Relaxed structures: Sr3SbO6

In Sr3SbO6, one Sr atom in 12 (site 1 of 2) was replaced by Y or Ta. All runs used one cell of 40 atoms, in which the atoms and the lattice relaxed.

Sr3SbO6 (R-3), relaxed in r2SCAN+D3(BJ)-ATM+SOC:
{"group": "R-3", "cell": {"a": 6.086, "c": 14.319}, "sites": [["O", "18f", 0.0475, 0.285, 0.5806], ["Sb", "3b", 0, 0, 0.5], ["Sr", "3a", 0, 0, 0], ["Sr", "6c", 0, 0, 0.2644]]}

Y substituting for Sr (site 1 of 2) in Sr3SbO6 (R-3), 1 in 12, relaxed in r2SCAN:
{"group": "R-3", "cell": {"a": 11.968, "c": 14.503}, "sites": [["O", "18f", 0.0035, 0.2941, 0.2181], ["O", "18f", 0.0153, 0.1408, 0.4192], ["O", "18f", 0.0398, 0.2273, 0.7382], ["O", "18f", 0.0788, 0.8987, 0.9172], ["Sb", "3b", 0, 0, 0.5], ["Sb", "9d", 0, 0.5, 0.5], ["Sr", "6c", 0, 0, 0.2686], ["Sr", "9e", 0, 0.5, 0], ["Sr", "18f", 0.0132, 0.5078, 0.7473], ["Y", "3a", 0, 0, 0]]}

Y substituting for Sr (site 1 of 2) in Sr3SbO6 (R-3), 1 in 12, relaxed in PBEsol:
{"group": "R-3", "cell": {"a": 11.921, "c": 14.456}, "sites": [["O", "18f", 0.0049, 0.2965, 0.218], ["O", "18f", 0.0142, 0.1412, 0.4182], ["O", "18f", 0.0393, 0.2256, 0.7375], ["O", "18f", 0.0772, 0.8973, 0.9182], ["Sb", "3b", 0, 0, 0.5], ["Sb", "9d", 0, 0.5, 0.5], ["Sr", "6c", 0, 0, 0.2701], ["Sr", "9e", 0, 0.5, 0], ["Sr", "18f", 0.0135, 0.5078, 0.7468], ["Y", "3a", 0, 0, 0]]}

Y substituting for Sr (site 1 of 2) in Sr3SbO6 (R-3), 1 in 12, relaxed in HSE06:
{"group": "R-3", "cell": {"a": 11.941, "c": 14.501}, "sites": [["O", "18f", 0.0045, 0.2939, 0.2168], ["O", "18f", 0.0128, 0.1387, 0.4188], ["O", "18f", 0.0402, 0.2276, 0.7382], ["O", "18f", 0.0814, 0.9005, 0.9177], ["Sb", "3b", 0, 0, 0.5], ["Sb", "9d", 0, 0.5, 0.5], ["Sr", "6c", 0, 0, 0.2692], ["Sr", "9e", 0, 0.5, 0], ["Sr", "18f", 0.0166, 0.5103, 0.7465], ["Y", "3a", 0, 0, 0]]}

Ta substituting for Sr (site 1 of 2) in Sr3SbO6 (R-3), 1 in 12, relaxed in r2SCAN:
{"group": "R-3", "cell": {"a": 11.833, "c": 14.42}, "sites": [["O", "18f", 0.0032, 0.2908, 0.2174], ["O", "18f", 0.0192, 0.1437, 0.4193], ["O", "18f", 0.0421, 0.2327, 0.7372], ["O", "18f", 0.0749, 0.9126, 0.9213], ["Sb", "3b", 0, 0, 0.5], ["Sb", "9d", 0, 0.5, 0.5], ["Sr", "6c", 0, 0, 0.2698], ["Sr", "9e", 0, 0.5, 0], ["Sr", "18f", 0.0092, 0.5068, 0.7502], ["Ta", "3a", 0, 0, 0]]}

Ta substituting for Sr (site 1 of 2) in Sr3SbO6 (R-3), 1 in 12, relaxed in PBEsol:
{"group": "R-3", "cell": {"a": 11.789, "c": 14.39}, "sites": [["O", "18f", 0.0047, 0.2933, 0.2171], ["O", "18f", 0.0183, 0.1442, 0.4185], ["O", "18f", 0.042, 0.2313, 0.7361], ["O", "18f", 0.0741, 0.9114, 0.9216], ["Sb", "3b", 0, 0, 0.5], ["Sb", "9d", 0, 0.5, 0.5], ["Sr", "6c", 0, 0, 0.2718], ["Sr", "9e", 0, 0.5, 0], ["Sr", "18f", 0.0096, 0.5067, 0.7498], ["Ta", "3a", 0, 0, 0]]}

Ta substituting for Sr (site 1 of 2) in Sr3SbO6 (R-3), 1 in 12, relaxed in r2SCAN+D3(BJ)-ATM+SOC:
{"group": "R-3", "cell": {"a": 11.805, "c": 14.372}, "sites": [["O", "18f", 0.0033, 0.291, 0.2175], ["O", "18f", 0.0193, 0.1439, 0.4193], ["O", "18f", 0.042, 0.2325, 0.737], ["O", "18f", 0.0747, 0.9124, 0.9211], ["Sb", "3b", 0, 0, 0.5], ["Sb", "9d", 0, 0.5, 0.5], ["Sr", "6c", 0, 0, 0.2693], ["Sr", "9e", 0, 0.5, 0], ["Sr", "18f", 0.0091, 0.5067, 0.7503], ["Ta", "3a", 0, 0, 0]]}

Ta substituting for Sr (site 1 of 2) in Sr3SbO6 (R-3), 1 in 12, relaxed in HSE06:
{"group": "R-3", "cell": {"a": 11.808, "c": 14.431}, "sites": [["O", "18f", 0.0037, 0.2908, 0.2165], ["O", "18f", 0.0181, 0.1426, 0.4194], ["O", "18f", 0.0427, 0.2329, 0.7372], ["O", "18f", 0.0762, 0.9138, 0.9216], ["Sb", "3b", 0, 0, 0.5], ["Sb", "9d", 0, 0.5, 0.5], ["Sr", "6c", 0, 0, 0.2708], ["Sr", "9e", 0, 0.5, 0], ["Sr", "18f", 0.0101, 0.5078, 0.75], ["Ta", "3a", 0, 0, 0]]}
